PbHg2ZnTe4 (R3m)

This crystal was modelled from PbHg2ZnS4 (R3m; itself made from HgZnS2 by substitution) by replacing S by Te.

Method
Structure relaxed by HSE06 in the program VASP. Also run on that structure: rev-vdW-DF2+U (VASP; U = 5 eV on Zn d). Relaxed separately: r2SCAN (VASP).

Computing times, on virtual CPUs of a shared Intel Xeon server
Method | k-points | One run
HSE06 (VASP) | 4×4×4 | 15 min on 16 CPUs
r2SCAN (VASP) | 6×6×6 | 4.2 min on 4 CPUs
rev-vdW-DF2+U (VASP) | 6×6×6 | 4 min on 1 CPU
TPSS (VASP) | 6×6×6 | 24 min on 2 CPUs
mBEEF (VASP) | 6×6×6 | 9.3 min on 2 CPUs
PBEsol0 (VASP) | 3×3×3 | 4.5 min on 8 CPUs
One run is the wall time to compute the 8-atom cell from scratch, at fixed geometry with those k-points, plus any analysis of its bands, orbitals and charges, which differs between methods. Semilocal runs correct the energies, forces and stresses of HSE06 (VASP) for a coarse k-mesh, and a single run's time leaves them out.

A machine-learned potential finds that this structure, once disturbed, distorts and gains at least 43 meV per atom. Spin-orbit coupling is left out of the properties listed below, though the crystal holds Hg, Pb and Te. The HSE06 k-mesh is coarse, which can put its gap about 0.05 eV off.

Structure
{"space_group": "R3m (No. 160, hexagonal axes)", "abc_angstrom": [4.57, 4.57, 48.292], "angles": [90, 90, 120], "sites": [["Te", "3a", 0, 0, 0.9315], ["Te", "3a", 0, 0, 0.6787], ["Te", "3a", 0, 0, 0.4479], ["Te", "3a", 0, 0, 0.1938], ["Zn", "3a", 0, 0, 0.25], ["Hg", "3a", 0, 0, 0.9913], ["Hg", "3a", 0, 0, 0.508], ["Pb", "3a", 0, 0, 0.7489]]}

Stability
At 0 K, the machine-learned potential PET-OMAD-S finds a vibration that is very soft or unstable.

Properties
Property | HSE06 | r2SCAN | rev-vdW-DF2+U
Band gap (eV) | 0.84 | 0.49 | 0.14
Formation energy (eV/atom) | −0.323 | −0.273 | n/a
Volume per atom (Å³) | 36.39 | 36.32 | n/a
Harmonic-mean electron mass (m_e) | n/a | 0.107 | n/a

In HSE06 the valence edge is mainly Te p; the conduction edge is mainly Hg s and Te s. The hybrid PBEsol0 in the program VASP disagrees on the band gap, giving 1.50 eV. PBEsol in the program Quantum ESPRESSO disagrees on the formation energy, giving −0.149 eV/atom.